Relaxed structures: TeO2

A uniaxial stress strained TeO2 along [100]. Positive strain is tensile. The atoms and the rest of the lattice relaxed, so that the only stress is the imposed one.

TeO2 (P41212), -1.2% uniaxial strain along [100], relaxed in r2SCAN:
{"group": "P2_12_12_1", "cell": {"a": 4.787, "b": 4.894, "c": 7.708}, "sites": [["O", "4a", 0.0204, 0.1331, 0.4422], ["O", "4a", 0.1055, 0.7541, 0.6901], ["Te", "4a", 0.2205, 0.5303, 0.8757]]}

TeO2 (P41212), -1.2% uniaxial strain along [100], relaxed in r2SCAN+rVV10:
{"group": "P2_12_12_1", "cell": {"a": 4.729, "b": 4.843, "c": 7.628}, "sites": [["O", "4a", 0.0194, 0.1305, 0.4405], ["O", "4a", 0.1061, 0.7491, 0.6878], ["Te", "4a", 0.2264, 0.5242, 0.8761]]}

TeO2 (P41212), +1.2% uniaxial strain along [100], relaxed in r2SCAN:
{"group": "P2_12_12_1", "cell": {"a": 4.791, "b": 4.903, "c": 7.701}, "sites": [["O", "4a", 0.0201, 0.1333, 0.942], ["O", "4a", 0.1049, 0.754, 0.19], ["Te", "4a", 0.2204, 0.5307, 0.3757]]}

TeO2 (P41212), +1.2% uniaxial strain along [100], relaxed in r2SCAN+rVV10:
{"group": "P2_12_12_1", "cell": {"a": 4.721, "b": 4.844, "c": 7.632}, "sites": [["O", "4a", 0.0204, 0.1296, 0.9408], ["O", "4a", 0.1056, 0.7484, 0.1879], ["Te", "4a", 0.2266, 0.5242, 0.3761]]}

TeO2 (P41212), +2.4% uniaxial strain along [100], relaxed in r2SCAN:
{"group": "P2_12_12_1", "cell": {"a": 4.738, "b": 4.961, "c": 7.703}, "sites": [["O", "4a", 0.0276, 0.1287, 0.9431], ["O", "4a", 0.0993, 0.7482, 0.1894], ["Te", "4a", 0.2207, 0.5321, 0.376]]}

TeO2 (P41212), +2.4% uniaxial strain along [100], relaxed in PBEsol:
{"group": "P2_12_12_1", "cell": {"a": 4.755, "b": 4.953, "c": 7.459}, "sites": [["O", "4a", 0.0097, 0.1348, 0.933], ["O", "4a", 0.0988, 0.7413, 0.1811], ["Te", "4a", 0.2303, 0.5238, 0.3753]]}

TeO2 (P41212), +2.4% uniaxial strain along [100], relaxed in r2SCAN+rVV10:
{"group": "P2_12_12_1", "cell": {"a": 4.66, "b": 4.902, "c": 7.633}, "sites": [["O", "4a", 0.0295, 0.1243, 0.9421], ["O", "4a", 0.0991, 0.7409, 0.1871], ["Te", "4a", 0.227, 0.5253, 0.3768]]}

TeO2 (P41212), +2.4% uniaxial strain along [100], other dimensions held, relaxed in r2SCAN:
{"group": "P2_12_12_1", "cell": {"a": 4.845, "b": 4.961, "c": 7.702}, "sites": [["O", "4a", 0.02, 0.1363, 0.9421], ["O", "4a", 0.1029, 0.7561, 0.1904], ["Te", "4a", 0.2168, 0.5348, 0.3754]]}

TeO2 (P41212), +2.4% uniaxial strain along [100], other dimensions held, relaxed in PBEsol:
{"group": "P2_12_12_1", "cell": {"a": 4.837, "b": 4.953, "c": 7.468}, "sites": [["O", "4a", 0.0056, 0.14, 0.9326], ["O", "4a", 0.1008, 0.7459, 0.1816], ["Te", "4a", 0.2264, 0.5262, 0.3751]]}

TeO2 (P41212), +2.4% uniaxial strain along [100], other dimensions held, relaxed in r2SCAN+rVV10:
{"group": "P2_12_12_1", "cell": {"a": 4.787, "b": 4.902, "c": 7.629}, "sites": [["O", "4a", 0.018, 0.1337, 0.9403], ["O", "4a", 0.1043, 0.7515, 0.1882], ["Te", "4a", 0.2228, 0.5284, 0.3757]]}
